Relaxed structures: InGa2Al3Sb6

In InGa2Al3Sb6, every Sb atom was replaced by N, P or As. Each began in the structure of InGa2Al3Sb6, and the atoms and the lattice relaxed within its symmetry.

InGa2Al3Sb6 (Pm), relaxed in r2SCAN (our DFT code):
{"group": "Pm", "cell": {"a": 7.618, "b": 4.405, "c": 10.783, "beta": 90.02}, "sites": [["Al", "1a", 0.001, 0, 0.0005], ["Al", "1a", 0.6687, 0, 0.3385], ["Al", "1b", 0.8344, 0.5, 0.6675], ["Ga", "1a", 0.3305, 0, 0.6601], ["Ga", "1b", 0.1648, 0.5, 0.3336], ["In", "1b", 0.5003, 0.5, 0.0003], ["Sb", "1a", 0.0009, 0, 0.2501], ["Sb", "1a", 0.3215, 0, 0.9063], ["Sb", "1a", 0.667, 0, 0.5871], ["Sb", "1b", 0.1649, 0.5, 0.5799], ["Sb", "1b", 0.4997, 0.5, 0.2613], ["Sb", "1b", 0.8463, 0.5, 0.9148]]}

InGa2Al3Sb6 (Pm), relaxed in PBEsol (our DFT code):
{"group": "Pm", "cell": {"a": 7.586, "b": 4.39, "c": 10.74, "beta": 90.05}, "sites": [["Al", "1a", 0.001, 0, 0.0009], ["Al", "1a", 0.6688, 0, 0.3383], ["Al", "1b", 0.8343, 0.5, 0.6674], ["Ga", "1a", 0.3303, 0, 0.6599], ["Ga", "1b", 0.1648, 0.5, 0.3336], ["In", "1b", 0.5003, 0.5, 0.0002], ["Sb", "1a", 0.0013, 0, 0.2505], ["Sb", "1a", 0.3218, 0, 0.9062], ["Sb", "1a", 0.6667, 0, 0.5871], ["Sb", "1b", 0.1651, 0.5, 0.5799], ["Sb", "1b", 0.4995, 0.5, 0.261], ["Sb", "1b", 0.8462, 0.5, 0.9149]]}

InGa2Al3Sb6 (Pm), relaxed in LDA (SIESTA):
{"group": "Pm", "cell": {"a": 7.541, "b": 4.364, "c": 10.677, "beta": 90.05}, "sites": [["Al", "1a", 0.0004, 0, 0.0012], ["Al", "1a", 0.6688, 0, 0.3381], ["Al", "1b", 0.8341, 0.5, 0.6673], ["Ga", "1a", 0.3306, 0, 0.6602], ["Ga", "1b", 0.1652, 0.5, 0.3335], ["In", "1b", 0.5004, 0.5, 0], ["Sb", "1a", 0.0012, 0, 0.2505], ["Sb", "1a", 0.3214, 0, 0.9067], ["Sb", "1a", 0.667, 0, 0.5869], ["Sb", "1b", 0.1649, 0.5, 0.5801], ["Sb", "1b", 0.5, 0.5, 0.2607], ["Sb", "1b", 0.8462, 0.5, 0.9148]]}

InGa2Al3N6 (Pm), relaxed in r2SCAN (our DFT code):
{"group": "Pm", "cell": {"a": 5.537, "b": 3.188, "c": 7.829, "beta": 90.07}, "sites": [["Al", "1a", 0.6709, 0, 0.3453], ["Al", "1a", 0.9992, 0, 0.9945], ["Al", "1b", 0.8373, 0.5, 0.6673], ["Ga", "1a", 0.3305, 0, 0.6586], ["Ga", "1b", 0.1602, 0.5, 0.3313], ["In", "1b", 0.5046, 0.5, 0.0048], ["N", "1a", 0.3069, 0, 0.9041], ["N", "1a", 0.6773, 0, 0.5886], ["N", "1a", 0.9888, 0, 0.2411], ["N", "1b", 0.1563, 0.5, 0.5786], ["N", "1b", 0.5078, 0.5, 0.2776], ["N", "1b", 0.8603, 0.5, 0.9083]]}

InGa2Al3N6 (Pm), relaxed in PBEsol (our DFT code):
{"group": "Pm", "cell": {"a": 5.534, "b": 3.191, "c": 7.832, "beta": 90.13}, "sites": [["Al", "1a", 0.6708, 0, 0.345], ["Al", "1a", 0.9991, 0, 0.995], ["Al", "1b", 0.8369, 0.5, 0.6673], ["Ga", "1a", 0.3306, 0, 0.6585], ["Ga", "1b", 0.16, 0.5, 0.3312], ["In", "1b", 0.5047, 0.5, 0.0047], ["N", "1a", 0.3076, 0, 0.9039], ["N", "1a", 0.6767, 0, 0.5886], ["N", "1a", 0.9892, 0, 0.2415], ["N", "1b", 0.1567, 0.5, 0.5786], ["N", "1b", 0.5072, 0.5, 0.277], ["N", "1b", 0.8602, 0.5, 0.9086]]}

InGa2Al3N6 (Pm), relaxed in LDA (SIESTA):
{"group": "Pm", "cell": {"a": 5.493, "b": 3.169, "c": 7.777, "beta": 90.21}, "sites": [["Al", "1a", 0.671, 0, 0.3454], ["Al", "1a", 0.9988, 0, 0.9949], ["Al", "1b", 0.8368, 0.5, 0.6674], ["Ga", "1a", 0.3308, 0, 0.658], ["Ga", "1b", 0.1595, 0.5, 0.3308], ["In", "1b", 0.5053, 0.5, 0.0051], ["N", "1a", 0.3069, 0, 0.9038], ["N", "1a", 0.6776, 0, 0.5888], ["N", "1a", 0.9883, 0, 0.2408], ["N", "1b", 0.1559, 0.5, 0.5784], ["N", "1b", 0.5078, 0.5, 0.2781], ["N", "1b", 0.8613, 0.5, 0.9084]]}

InGa2Al3P6 (Pm), relaxed in r2SCAN (our DFT code):
{"group": "Pm", "cell": {"a": 6.782, "b": 3.917, "c": 9.601, "beta": 90.01}, "sites": [["Al", "1a", 0.0008, 0, 0.0001], ["Al", "1a", 0.6693, 0, 0.66], ["Al", "1b", 0.8349, 0.5, 0.3328], ["Ga", "1a", 0.33, 0, 0.3406], ["Ga", "1b", 0.1641, 0.5, 0.6665], ["In", "1b", 0.501, 0.5, 0.9991], ["P", "1a", 0.318, 0, 0.0951], ["P", "1a", 0.668, 0, 0.4124], ["P", "1a", 0.9995, 0, 0.751], ["P", "1b", 0.1637, 0.5, 0.4206], ["P", "1b", 0.5008, 0.5, 0.7353], ["P", "1b", 0.8499, 0.5, 0.0865]]}

InGa2Al3P6 (Pm), relaxed in PBEsol (our DFT code):
{"group": "Pm", "cell": {"a": 6.764, "b": 3.908, "c": 9.578, "beta": 90.01}, "sites": [["Al", "1a", 0.0008, 0, 0.0004], ["Al", "1a", 0.6693, 0, 0.3398], ["Al", "1b", 0.8348, 0.5, 0.6672], ["Ga", "1a", 0.3298, 0, 0.6593], ["Ga", "1b", 0.164, 0.5, 0.3335], ["In", "1b", 0.501, 0.5, 0.0008], ["P", "1a", 0.3183, 0, 0.9047], ["P", "1a", 0.6676, 0, 0.5877], ["P", "1a", 0, 0, 0.2494], ["P", "1b", 0.164, 0.5, 0.5794], ["P", "1b", 0.5005, 0.5, 0.2643], ["P", "1b", 0.8498, 0.5, 0.9137]]}

InGa2Al3P6 (Pm), relaxed in LDA (SIESTA):
{"group": "Pm", "cell": {"a": 6.733, "b": 3.892, "c": 9.537, "beta": 90.02}, "sites": [["Al", "1a", 0.0004, 0, 0.0005], ["Al", "1a", 0.6695, 0, 0.3398], ["Al", "1b", 0.8346, 0.5, 0.6673], ["Ga", "1a", 0.33, 0, 0.6592], ["Ga", "1b", 0.1642, 0.5, 0.3333], ["In", "1b", 0.5012, 0.5, 0.0008], ["P", "1a", 0.318, 0, 0.9051], ["P", "1a", 0.6681, 0, 0.5875], ["P", "1a", 0.9996, 0, 0.2492], ["P", "1b", 0.1634, 0.5, 0.5794], ["P", "1b", 0.5011, 0.5, 0.2643], ["P", "1b", 0.8501, 0.5, 0.9136]]}

InGa2Al3As6 (Pm), relaxed in r2SCAN (our DFT code):
{"group": "Pm", "cell": {"a": 7.032, "b": 4.064, "c": 9.953, "beta": 90.01}, "sites": [["Al", "1a", 0.0006, 0, 0.9997], ["Al", "1a", 0.669, 0, 0.3397], ["Al", "1b", 0.8344, 0.5, 0.6675], ["As", "1a", 0.3188, 0, 0.9057], ["As", "1a", 0.6684, 0, 0.5875], ["As", "1a", 0.9992, 0, 0.2487], ["As", "1b", 0.1635, 0.5, 0.5796], ["As", "1b", 0.5011, 0.5, 0.2641], ["As", "1b", 0.8494, 0.5, 0.9136], ["Ga", "1a", 0.3304, 0, 0.6597], ["Ga", "1b", 0.1641, 0.5, 0.3332], ["In", "1b", 0.5011, 0.5, 0.0009]]}

InGa2Al3As6 (Pm), relaxed in PBEsol (our DFT code):
{"group": "Pm", "cell": {"a": 7.018, "b": 4.06, "c": 9.938, "beta": 90.05}, "sites": [["Al", "1a", 0.0006, 0, 0.0002], ["Al", "1a", 0.6691, 0, 0.3395], ["Al", "1b", 0.8343, 0.5, 0.6674], ["As", "1a", 0.3191, 0, 0.9055], ["As", "1a", 0.668, 0, 0.5875], ["As", "1a", 0.9996, 0, 0.2492], ["As", "1b", 0.1637, 0.5, 0.5796], ["As", "1b", 0.5008, 0.5, 0.2637], ["As", "1b", 0.8493, 0.5, 0.9139], ["Ga", "1a", 0.3302, 0, 0.6595], ["Ga", "1b", 0.1641, 0.5, 0.3332], ["In", "1b", 0.5011, 0.5, 0.0008]]}

InGa2Al3As6 (Pm), relaxed in LDA (SIESTA):
{"group": "Pm", "cell": {"a": 6.985, "b": 4.041, "c": 9.891, "beta": 90.05}, "sites": [["Al", "1a", 0, 0, 0.0003], ["Al", "1a", 0.6691, 0, 0.3394], ["Al", "1b", 0.8341, 0.5, 0.6675], ["As", "1a", 0.3187, 0, 0.906], ["As", "1a", 0.6686, 0, 0.5873], ["As", "1a", 0.9992, 0, 0.249], ["As", "1b", 0.1633, 0.5, 0.5798], ["As", "1b", 0.5014, 0.5, 0.2636], ["As", "1b", 0.8494, 0.5, 0.9138], ["Ga", "1a", 0.3306, 0, 0.6595], ["Ga", "1b", 0.1643, 0.5, 0.3331], ["In", "1b", 0.5012, 0.5, 0.0007]]}
